Relaxed structures: LiNbO3

In LiNbO3, a fraction x of the Nb atoms was replaced by Ta. Every composition used one cell of 20 atoms with 4 of these sites, and the atoms and the lattice relaxed.

Li4TaNb3O12 (R3), relaxed in r2SCAN (VASP):
{"group": "R3", "cell": {"a": 5.133, "c": 27.724}, "sites": [["Li", "3a", 0, 0, 0.1409], ["Li", "3a", 0, 0, 0.3903], ["Li", "3a", 0, 0, 0.6427], ["Li", "3a", 0, 0, 0.89], ["Nb", "3a", 0, 0, 0.2496], ["Nb", "3a", 0, 0, 0.4995], ["Nb", "3a", 0, 0, 0.7497], ["O", "9b", 0.0101, 0.3778, 0.1153], ["O", "9b", 0.0104, 0.6321, 0.8652], ["O", "9b", 0.0108, 0.3791, 0.6152], ["O", "9b", 0.0114, 0.6332, 0.3651], ["Ta", "3a", 0, 0, 0.9991]]}

Li4Ta3NbO12 (R3), relaxed in r2SCAN (VASP):
{"group": "R3", "cell": {"a": 5.136, "c": 27.659}, "sites": [["Li", "3a", 0, 0, 0.1404], ["Li", "3a", 0, 0, 0.3893], ["Li", "3a", 0, 0, 0.6411], ["Li", "3a", 0, 0, 0.8902], ["Nb", "3a", 0, 0, 0.7487], ["O", "9b", 0.0101, 0.3796, 0.1158], ["O", "9b", 0.0106, 0.632, 0.3657], ["O", "9b", 0.011, 0.3792, 0.6157], ["O", "9b", 0.0113, 0.6316, 0.8656], ["Ta", "3a", 0, 0, 0.2484], ["Ta", "3a", 0, 0, 0.4984], ["Ta", "3a", 0, 0, 0.9984]]}
